AuCu3In4 (P2/m)

AuCu3In4 was modelled from AuCu3Sn4 (P2/m; itself made from SnCu by substitution) by replacing Sn by In.

Method
We optimised the atoms and lattice with plane-wave PBEsol in GPAW, keeping the symmetry. For comparison we relaxed it with the machine-learned potential PET-OMAD-S and PW91 (VASP).

Computing times, on virtual CPUs of a shared server
Method | k-points | One run
PBEsol (GPAW) | 7×8×5 | 2.3 min on 6 CPUs
PW91 (VASP) | 7×8×5 | not given
PET-OMAD-S | n/a | under 1 s on 1 CPU
One run is the wall time to compute the 8-atom cell from scratch, at fixed geometry with those k-points, plus any analysis of its bands, orbitals and charges, which differs between methods.

The density of states is a broadened average over interpolated bands, and can be 20% or more from the value at the Fermi level itself.

Structure
The crystal is monoclinic (P2/m). Its primitive cell in POSCAR format:
AuCu3In4
1.0
5.091 0 -0.0003
0 -4.0858 0
0.0314 0 -7.3792
Cu In Au
3 4 1
Direct
0 0 0
0.5 0 0
0.5 0.5 0.5
0.7485 0.5 0.8384
0.2515 0.5 0.1616
0.7302 0 0.3172
0.2698 0 0.6828
0 0.5 0.5

Properties
Property | Method and value
Formation energy (eV/atom) | PBEsol gives −0.047, PET-OMAD-S gives −0.029, PW91 gives −0.042
Volume per atom (Å³) | PBEsol gives 19.19, PET-OMAD-S gives 19.27, PW91 gives 20.48
Bulk modulus (GPa) | PET-OMAD-S gives 80
Density of states at E_F (states/eV per atom) | PBEsol gives 0.41, PW91 gives 0.44

It has no band gap in PBEsol.

Stability
At 0 K, PET-OMAD-S finds no imaginary vibration in a supercell of 32 atoms.